Relaxed structures: NaYS2

Films of NaYS2 with (11-20) faces were cut to different thicknesses. Each has the bulk's composition, and bare surfaces. The in-plane lattice was held at the bulk's, and all atoms relaxed.

The (11-20) surface of NaYS2 (R-3m), 4.0 Å film, relaxed in r2SCAN (VASP):
8
Lattice="6.9907 -0.0186 0 -2.2392 6.5047 0 0 0 14.9896" pbc="T T F"
S 1.375 1.47 6.422
S 3.376 5.016 6.422
Na -1.12 3.252 6.7
Y 3.495 -0.009 7.011
Y 2.376 3.243 7.978
Na 0 0 8.29
S 4.496 1.763 8.567
S 0.255 4.723 8.567

The (11-20) surface of NaYS2 (R-3m), 6.0 Å film, relaxed in r2SCAN (VASP):
12
Lattice="6.9907 -0.0186 0 -2.2392 6.5047 0 0 0 16.9792" pbc="T T F"
S 1.448 1.579 6.486
S 3.303 4.907 6.486
Na -1.12 3.252 6.566
Y 3.495 -0.009 6.699
Na 0 0 8.49
S 4.615 1.6 8.49
Y 2.376 3.243 8.49
S 0.136 4.886 8.49
Y 3.495 -0.009 10.281
Na -1.12 3.252 10.413
S 1.448 1.579 10.493
S 3.303 4.907 10.493

The (11-20) surface of NaYS2 (R-3m), 8.0 Å film, relaxed in r2SCAN (VASP):
16
Lattice="6.9907 -0.0186 0 -2.2392 6.5047 0 0 0 18.9688" pbc="T T F"
S 1.422 1.559 6.458
S 3.329 4.927 6.458
Na -1.12 3.252 6.683
Y 3.495 -0.009 6.821
Na 0 0 8.342
Y 2.376 3.243 8.268
S 4.575 1.599 8.542
S 0.176 4.887 8.542
S 1.296 1.635 10.427
S 3.455 4.851 10.427
Na -1.12 3.252 10.627
Y 3.495 -0.009 10.701
Y 2.376 3.243 12.148
Na 0 0 12.286
S 4.449 1.675 12.51
S 0.302 4.811 12.51
